Trigonal CaCu2As2 from first principles

This crystal was built from CaMn2As2 (P-3m1) by replacing Mn by Cu.

r2SCAN: meta-GGA DFT (our DFT code), gave the structure
HSE06: hybrid DFT (our DFT code), relaxed for itself
PBEsol: plane-wave DFT (our DFT code), relaxed for itself
PET-OMat-S: machine-learned potential, relaxed for itself

Computing times, on virtual CPUs of a shared AMD EPYC server
Method | k-points | One run
r2SCAN (our DFT code) | 11×11×5 | 43 s on 1 CPU
r2SCAN (VASP) | 11×11×5 | not given
PBEsol (our DFT code) | 11×11×5 | 37 s on 1 CPU
SCAN (VASP) | 11×11×5 | not given
MS-B86bl (VASP) | 11×11×5 | not given
HSE06 (our DFT code) | 9×9×4 | 41 s on 4 CPUs
PET-OMat-S | n/a | under 1 s on 1 CPU
One run is the wall time to compute the 5-atom cell from scratch, at fixed geometry with those k-points, plus any analysis of its bands, orbitals and charges, which differs between methods.

HSE06 tends to make a metal's bands too wide and its moments too large, so a GGA is often nearer to measurement. The density of states is a broadened average over interpolated bands, and can be 20% or more from the value at the Fermi level itself.

{"space_group": "P-3m1 (No. 164)", "abc_angstrom": [4.056, 4.056, 6.714], "angles": [90, 90, 120], "sites": [["Ca", "1a", 0, 0, 0], ["Cu", "2d", 0.3333, 0.6667, 0.3629], ["As", "2d", 0.6667, 0.3333, 0.2773]]}

At 0 K, r2SCAN finds no imaginary vibration at the zone centre, though PBEsol finds it unstable against strain.

Property | Method and value
Formation energy (eV/atom) | r2SCAN gives −0.512, HSE06 gives −0.443, PBEsol gives −0.421, PET-OMat-S gives −0.419
Volume per atom (Å³) | r2SCAN gives 19.13, HSE06 gives 19.35, PBEsol gives 18.60, PET-OMat-S gives 19.54
Density of states at E_F (states/eV per atom) | r2SCAN gives 0.70, HSE06 gives 0.40, PBEsol gives 0.55
Highest phonon at Γ (cm⁻¹) | r2SCAN gives 217, HSE06 gives 213, PBEsol gives 228, PET-OMat-S gives 206

It has no band gap in r2SCAN, and the states at the Fermi level are mainly As p and Cu d. It has none in HSE06 either.